Relaxed structures: Mn2CoPtNi8

One point defect at a time was put into Mn2CoPtNi8: Ni-on-Mn antisite; Ni vacancy (site 4 of 5); B interstitial. The perfect cell has 24 atoms. Its lattice was held, and the atoms relaxed.

Mn2CoPtNi8 (P2/m), spin-polarized, relaxed in PBEsol:
{"group": "P2/m", "cell": {"a": 5.01, "b": 3.522, "c": 7.906, "beta": 107.78}, "sites": [["Co", "1h", 0.5, 0.5, 0.5], ["Mn", "2m", 0.3342, 0, 0.6627], ["Ni", "1d", 0.5, 0, 0], ["Ni", "1f", 0, 0.5, 0.5], ["Ni", "2m", 0.1682, 0, 0.3371], ["Ni", "2n", 0.1723, 0.5, 0.8275], ["Ni", "2n", 0.3383, 0.5, 0.1729], ["Pt", "1a", 0, 0, 0]]}

A neutral Ni-on-Mn antisite in Mn2CoPtNi8 (P2/m), 24-atom cell, spin-polarized, relaxed in PBEsol:
24
Lattice="-5.0095 3.5215 0.0302 -5.0095 -3.5215 0.0302 2.4595 0 7.5133" pbc="T T T"
Pt -10.004 0 0.061
Ni -6.286 -1.766 1.344
Ni -3.726 -1.753 1.32
Ni -6.286 1.766 1.344
Ni -3.726 1.753 1.32
Mn -7.523 0 2.567
Ni -5.036 0 2.575
Mn -2.53 0 2.553
Ni -0.022 0 2.551
Ni -3.779 -1.774 3.794
Co -1.255 -1.736 3.787
Co -1.255 1.736 3.787
Ni -3.779 1.774 3.794
Ni -7.55 0 5.019
Mn -5.043 0 5.021
Ni -2.521 0 4.999
Ni -0.048 0 4.998
Ni -3.838 -1.777 6.248
Ni -1.274 -1.752 6.228
Ni -3.838 1.777 6.248
Ni -1.274 1.752 6.228
Pt -2.563 0 7.536
Ni -0.044 0 7.518
Ni -5.053 0 7.556

A neutral Ni-on-Mn antisite in Mn2CoPtNi8 (P2/m), 24-atom cell, spin-polarized, relaxed in r2SCAN:
24
Lattice="-5.0798 3.5702 0.0095 -5.0798 -3.5702 0.0095 2.5256 0 7.6055" pbc="T T T"
Ni -7.62 0 0.022
Ni -6.366 -1.794 1.309
Ni -3.783 -1.777 1.304
Ni -6.366 1.794 1.309
Ni -3.783 1.777 1.304
Mn -7.606 0 2.575
Ni -5.092 0 2.551
Mn -2.564 0 2.571
Ni -0.004 0 2.554
Ni -3.815 -1.809 3.824
Co -1.245 -1.741 3.834
Co -1.245 1.741 3.834
Ni -3.815 1.809 3.824
Ni -0.023 0 5.047
Ni -7.655 0 5.066
Mn -5.086 0 5.051
Ni -2.538 0 5.072
Ni -3.866 -1.816 6.309
Ni -1.267 -1.761 6.312
Ni -3.866 1.816 6.309
Ni -1.267 1.761 6.312
Pt -7.61 0 7.621
Pt -2.583 0 7.605
Ni -0.017 0 7.583

A neutral Ni vacancy (site 4 of 5) in Mn2CoPtNi8 (P2/m), 24-atom cell, spin-polarized, relaxed in PBEsol:
{"group": "C2/m", "cell": {"a": 10.019, "b": 7.043, "c": 7.906, "beta": 107.78}, "sites": [["Co", "4i", 0.2484, 0.5, 0.504], ["Mn", "8j", 0.1579, 0.2406, 0.657], ["Ni", "2d", 0, 0.5, 0.5], ["Ni", "4e", 0.25, 0.25, 0], ["Ni", "4i", 0.0812, 0, 0.827], ["Ni", "4i", 0.0855, 0.5, 0.8258], ["Ni", "4i", 0.1715, 0, 0.1743], ["Ni", "4i", 0.1728, 0.5, 0.1728], ["Ni", "8j", 0.0891, 0.2499, 0.3359], ["Pt", "4g", 0, 0.2516, 0]]}

A neutral Ni vacancy (site 4 of 5) in Mn2CoPtNi8 (P2/m), 24-atom cell, spin-polarized, relaxed in r2SCAN (doubtful):
{"group": "C2/m", "cell": {"a": 10.16, "b": 7.14, "c": 8.014, "beta": 108.26}, "sites": [["Co", "4i", 0.2462, 0, 0.4914], ["Mn", "8j", 0.1514, 0.2395, 0.6562], ["Ni", "2d", 0, 0.5, 0.5], ["Ni", "4e", 0.25, 0.25, 0], ["Ni", "4i", 0.0758, 0, 0.8297], ["Ni", "4i", 0.0841, 0.5, 0.8276], ["Ni", "4i", 0.1708, 0, 0.1669], ["Ni", "4i", 0.176, 0.5, 0.1688], ["Ni", "8j", 0.0942, 0.2562, 0.3307], ["Pt", "4g", 0, 0.2544, 0]]}

A neutral B interstitial in Mn2CoPtNi8 (P2/m), 24-atom cell, spin-polarized, relaxed in PBEsol:
{"group": "C2/m", "cell": {"a": 10.019, "b": 7.043, "c": 7.906, "beta": 107.78}, "sites": [["B", "2a", 0, 0, 0], ["Co", "4i", 0.2483, 0, 0.4996], ["Mn", "8j", 0.1665, 0.2502, 0.6591], ["Ni", "2c", 0, 0, 0.5], ["Ni", "2d", 0, 0.5, 0.5], ["Ni", "4e", 0.25, 0.25, 0], ["Ni", "4i", 0.0877, 0, 0.8174], ["Ni", "4i", 0.0881, 0.5, 0.8168], ["Ni", "4i", 0.1764, 0.5, 0.1832], ["Ni", "4i", 0.1765, 0, 0.1818], ["Ni", "8j", 0.0846, 0.2518, 0.3402], ["Pt", "4g", 0, 0.2785, 0]]}

A neutral B interstitial in Mn2CoPtNi8 (P2/m), 24-atom cell, spin-polarized, relaxed in r2SCAN (doubtful):
{"group": "C2/m", "cell": {"a": 10.16, "b": 7.14, "c": 8.014, "beta": 108.26}, "sites": [["B", "2a", 0, 0, 0], ["Co", "4i", 0.249, 0, 0.5002], ["Mn", "8j", 0.1647, 0.2503, 0.6596], ["Ni", "2c", 0, 0, 0.5], ["Ni", "2d", 0, 0.5, 0.5], ["Ni", "4e", 0.25, 0.25, 0], ["Ni", "4i", 0.0861, 0.5, 0.8198], ["Ni", "4i", 0.087, 0, 0.8189], ["Ni", "4i", 0.1753, 0.5, 0.1789], ["Ni", "4i", 0.1768, 0, 0.1789], ["Ni", "8j", 0.0844, 0.2518, 0.336], ["Pt", "4g", 0, 0.2762, 0]]}
